Computed properties of YMn3Al2Ga2O12 (C2/m)

This crystal was modelled from YMn3Al4O12 (Im-3) by replacing 50% of the Al by Ga in an ordered pattern.

HSE06: hybrid DFT (our DFT code), gave the structure
r2SCAN: meta-GGA DFT (our DFT code), relaxed for itself

Computing times, on virtual CPUs of a shared AMD EPYC server
Method | k-points | One run
HSE06 (our DFT code) | 3×3×3 | 99 s on 2 CPUs
r2SCAN (our DFT code) | 5×5×5 | 91 s on 2 CPUs
r2SCAN+rVV10 (our DFT code) | 5×5×5 | 88 s on 2 CPUs
mTASK (VASP) | 5×5×5 | not given
DD-RSH-CAM (our DFT code) | 3×3×3 | 2.1 min on 2 CPUs
PBEsol+DMFT (w2dynamics) | 6×6×6 | not given
One run is the wall time to compute the 20-atom cell from scratch, at fixed geometry with those k-points, plus any analysis of its bands, orbitals and charges, which differs between methods. One run of DD-RSH-CAM (our DFT code) leaves out the run for its permittivity. Semilocal runs correct the energies, forces and stresses of HSE06 (our DFT code) for a coarse k-mesh, and a single run's time leaves them out. DMFT's k-points and times are for primitive cells, which can have fewer atoms, and one run covers its bands and all the iterations of its loop.

The formation energy's elemental references include antiferromagnetic fcc Mn. The HSE06 k-mesh is coarse, which can put its gap about 0.05 eV off. Bulk YMn3Al2Ga2O12 was computed with parallel spins. At its relaxed geometry under PBEsol, the lower of two antiparallel starts ends about 25 meV per magnetic atom lower, so the moment, gap and stability given are not the ground state's.

Method | Band gap (eV) | Formation energy (eV/atom) | Spin moment per atom (μB) | Volume per atom (Å³)
HSE06 | 4.46 | −2.440 | 0.60 | 9.54
r2SCAN | 2.78 | −2.612 | 0.60 | 9.57

The hybrid DD-RSH-CAM in our DFT code disagrees on the band gap, giving 5.92 eV. Dynamical mean-field theory (PBEsol+DMFT in w2dynamics; U = 6.8 eV and J = 0.76 eV on Mn d; a static U of 8 eV on O p) describes the paramagnet at 600 K. Such results depend on U and J. The paramagnet is an insulator, but the Monte Carlo doesn't settle the size of its gap. It has unscreened d moments of up to 4.0 μB.

At 0 K, PBEsol in our DFT code finds no imaginary vibration at the zone centre. Its HSE06 energy of mixing from YMn3Al4O12 and YMn3Ga4O12 in the Im-3 structure is +4 meV/atom.

The crystal is monoclinic (C2/m). Its primitive cell in POSCAR format:
YMn3Al2Ga2O12
1.0
-3.6196 3.621 3.6266
3.6196 -3.621 3.6266
3.632 3.6333 -3.6266
O Ga Al Mn Y
12 2 2 3 1
Direct
0.1757 0.6941 0.8698
0.8243 0.3059 0.1302
0.8232 0.6961 0.5193
0.1768 0.3039 0.4807
0.2987 0.1286 0.8175
0.7013 0.8714 0.1825
0.3111 0.4812 0.1825
0.6889 0.5188 0.8175
0.4815 0.1819 0.3106
0.5185 0.8181 0.6894
0.1287 0.8291 0.3106
0.8713 0.1709 0.6894
0.5 0 0
0 0.5 0
0.5 0.5 0.5
0 0 0.5
0.5 0.5 0
0.5 0 0.5
0 0.5 0.5
0 0 0